Relaxed structures: HfZr2Ga2

Films of HfZr2Ga2 were cut with (100) or (101) faces. Each has the bulk's composition, and bare surfaces. Indices refer to the conventional cell of the ordered crystal (P4/mbm). The in-plane lattice was held at the bulk's, and all atoms relaxed.

HfZr2Ga2 (P4/mbm), relaxed in r2SCAN+rVV10:
{"group": "P4/mbm", "cell": {"a": 7.247, "c": 3.71}, "sites": [["Ga", "4g", 0.1241, 0.3759, 0], ["Hf", "2a", 0, 0, 0], ["Zr", "4h", 0.1758, 0.6758, 0.5]]}

The (100) surface of HfZr2Ga2 (P4/mbm), 10.8 Å film, relaxed in r2SCAN+rVV10:
15
Lattice="7.2473 0 0 0 3.7099 0 0 0 22.759" pbc="T T F"
Zr 5.914 1.855 6.608
Ga 0.802 0 6.809
Hf 3.623 0 7.789
Ga 6.336 0 8.702
Zr 1.27 1.855 8.991
Zr 4.863 1.855 10.089
Ga 2.706 0 10.491
Hf 0 0 11.379
Ga 4.542 0 12.268
Zr 2.385 1.855 12.67
Zr 5.977 1.855 13.768
Ga 0.911 0 14.057
Hf 3.624 0 14.97
Ga 6.445 0 15.95
Zr 1.333 1.855 16.151

The (101) surface of HfZr2Ga2 (P4/mbm), 11.5 Å film, relaxed in r2SCAN:
35
Lattice="7.2671 0 0 0 8.1655 0 0 0 23.9787" pbc="T T F"
Zr 5.896 1.389 6.744
Ga 2.734 5.463 6.881
Hf 0.022 6.347 7.318
Ga 4.536 7.224 7.335
Zr 1.042 3.485 7.621
Ga 0.958 0.741 8.072
Zr 5.026 4.437 8.097
Hf 3.632 1.497 8.71
Ga 6.352 2.335 9.249
Zr 2.358 6.817 9.358
Zr 6.021 7.746 9.696
Ga 2.748 4.007 9.808
Hf 0.002 4.857 10.245
Ga 4.561 5.604 10.735
Zr 1.348 1.866 10.874
Zr 4.854 2.858 11.479
Ga 0.89 7.228 11.653
Hf 3.634 8.043 11.989
Ga 6.377 0.693 12.326
Zr 2.413 5.063 12.5
Zr 5.919 6.055 13.105
Ga 2.706 2.317 13.244
Hf 7.265 3.064 13.733
Ga 4.519 3.913 14.17
Zr 1.246 0.175 14.283
Zr 4.909 1.104 14.62
Ga 0.915 5.585 14.73
Hf 3.635 6.423 15.269
Zr 2.241 3.484 15.882
Ga 6.309 7.18 15.907
Zr 6.225 4.436 16.357
Ga 2.731 0.697 16.643
Hf 7.245 1.574 16.661
Ga 4.533 2.458 17.098
Zr 1.371 6.531 17.235

The (101) surface of HfZr2Ga2 (P4/mbm), 11.5 Å film, relaxed in PBEsol:
35
Lattice="7.209 0 0 0 8.0948 0 0 0 23.9787" pbc="T T F"
Zr 5.843 1.383 6.812
Ga 2.725 5.384 6.921
Hf 0.027 6.263 7.386
Ga 4.493 7.148 7.403
Zr 1.035 3.43 7.663
Ga 0.955 0.72 8.118
Zr 4.996 4.381 8.144
Hf 3.61 1.479 8.748
Ga 6.31 2.3 9.301
Zr 2.333 6.75 9.382
Zr 5.985 7.663 9.717
Ga 2.726 3.967 9.825
Hf 0.007 4.807 10.265
Ga 4.524 5.555 10.738
Zr 1.353 1.84 10.891
Zr 4.81 2.84 11.489
Ga 0.884 7.157 11.666
Hf 3.605 7.974 11.989
Ga 6.325 0.695 12.312
Zr 2.399 5.012 12.49
Zr 5.856 6.012 13.088
Ga 2.685 2.298 13.24
Hf 7.202 3.046 13.714
Ga 4.483 3.886 14.153
Zr 1.224 0.189 14.262
Zr 4.876 1.102 14.597
Ga 0.899 5.552 14.678
Hf 3.599 6.373 15.231
Zr 2.213 3.471 15.835
Ga 6.254 7.132 15.861
Zr 6.174 4.422 16.315
Ga 2.716 0.704 16.576
Hf 7.182 1.589 16.593
Ga 4.484 2.468 17.057
Zr 1.366 6.47 17.166

The (101) surface of HfZr2Ga2 (P4/mbm), 11.5 Å film, relaxed in r2SCAN+rVV10:
35
Lattice="7.2473 0 0 0 8.1416 0 0 0 23.9787" pbc="T T F"
Zr 5.878 1.391 6.75
Ga 2.727 5.453 6.887
Hf 0.021 6.328 7.325
Ga 4.522 7.205 7.35
Zr 1.045 3.474 7.631
Ga 0.953 0.737 8.085
Zr 5.011 4.424 8.108
Hf 3.621 1.494 8.72
Ga 6.336 2.327 9.256
Zr 2.352 6.796 9.366
Zr 6.004 7.722 9.703
Ga 2.74 3.995 9.817
Hf 0.003 4.84 10.254
Ga 4.548 5.586 10.738
Zr 1.344 1.859 10.878
Zr 4.843 2.849 11.48
Ga 0.887 7.207 11.653
Hf 3.624 8.02 11.989
Ga 6.36 0.691 12.325
Zr 2.404 5.049 12.499
Zr 5.904 6.038 13.1
Ga 2.699 2.311 13.241
Hf 7.244 3.057 13.724
Ga 4.507 3.902 14.161
Zr 1.243 0.176 14.276
Zr 4.895 1.102 14.613
Ga 0.911 5.571 14.723
Hf 3.626 6.404 15.259
Zr 2.237 3.474 15.871
Ga 6.295 7.16 15.894
Zr 6.202 4.423 16.348
Ga 2.725 0.693 16.629
Hf 7.226 1.569 16.653
Ga 4.52 2.445 17.092
Zr 1.37 6.507 17.229
